Relaxed structures: CsSbO2

In CsSbO2, a fraction x of the Cs atoms was replaced by K. Every composition used one cell of 8 atoms with 2 of these sites, and the atoms and the lattice relaxed.

CsSbO2 (C2/c), relaxed in HSE06 (our DFT code):
{"group": "C2/c", "cell": {"a": 8.177, "b": 10.345, "c": 5.568, "beta": 122.58}, "sites": [["Cs", "4e", 0, 0.1474, 0.75], ["O", "8f", 0.1708, 0.4603, 0.7039], ["Sb", "4e", 0, 0.4235, 0.25]]}

CsSbO2 (C2/c), relaxed in OFR2 (VASP):
{"group": "C2/c", "cell": {"a": 8.067, "b": 9.716, "c": 5.583, "beta": 121.87}, "sites": [["Cs", "4e", 0, 0.148, 0.75], ["O", "8f", 0.1733, 0.4559, 0.702], ["Sb", "4e", 0, 0.4173, 0.25]]}

CsSbO2 (C2/c), relaxed in B3PW91 (VASP):
{"group": "C2/c", "cell": {"a": 8.212, "b": 10.442, "c": 5.597, "beta": 122.7}, "sites": [["Cs", "4e", 0, 0.1469, 0.75], ["O", "8f", 0.1714, 0.4604, 0.7039], ["Sb", "4e", 0, 0.4239, 0.25]]}

CsKSb2O4 (C2), relaxed in OFR2 (VASP) (doubtful: it relaxed to a cell whose proportions differ from the given one's by over 8%):
{"group": "C2", "cell": {"a": 7.864, "b": 9.499, "c": 5.565, "beta": 123.65}, "sites": [["Cs", "2a", 0, 0.8456, 0], ["K", "2b", 0, 0.1249, 0.5], ["O", "4c", 0.1822, 0.4629, 0.4579], ["O", "4c", 0.1829, 0.5478, 0.9635], ["Sb", "2a", 0, 0.4179, 0], ["Sb", "2b", 0, 0.5902, 0.5]]}

CsKSb2O4 (C2), relaxed in B3PW91 (VASP):
{"group": "C2", "cell": {"a": 7.96, "b": 10.713, "c": 5.569, "beta": 124.59}, "sites": [["Cs", "2a", 0, 0.8437, 0], ["K", "2b", 0, 0.1067, 0.5], ["O", "4c", 0.1816, 0.5445, 0.964], ["O", "4c", 0.183, 0.4729, 0.462], ["Sb", "2a", 0, 0.4316, 0], ["Sb", "2b", 0, 0.5832, 0.5]]}

CsKSb2O4 (C2), relaxed in AM05 (SIESTA) (doubtful: it relaxed to a cell whose proportions differ from the given one's by over 8%):
{"group": "C2", "cell": {"a": 7.976, "b": 9.847, "c": 5.696, "beta": 124.45}, "sites": [["Cs", "2a", 0, 0.8432, 0], ["K", "2b", 0, 0.1152, 0.5], ["O", "4c", 0.1873, 0.5492, 0.9672], ["O", "4c", 0.1877, 0.4657, 0.4629], ["Sb", "2a", 0, 0.4236, 0], ["Sb", "2b", 0, 0.5882, 0.5]]}

KSbO2 (C2/c), relaxed in HSE06 (our DFT code):
{"group": "C2/c", "cell": {"a": 7.905, "b": 8.674, "c": 5.581, "beta": 125.17}, "sites": [["K", "4e", 0, 0.1363, 0.75], ["O", "8f", 0.1809, 0.4515, 0.7198], ["Sb", "4e", 0, 0.4073, 0.25]]}

KSbO2 (C2/c), relaxed in B3PW91 (VASP):
{"group": "C2/c", "cell": {"a": 7.933, "b": 8.752, "c": 5.609, "beta": 125.21}, "sites": [["K", "4e", 0, 0.1362, 0.75], ["O", "8f", 0.1812, 0.4513, 0.7194], ["Sb", "4e", 0, 0.4077, 0.25]]}
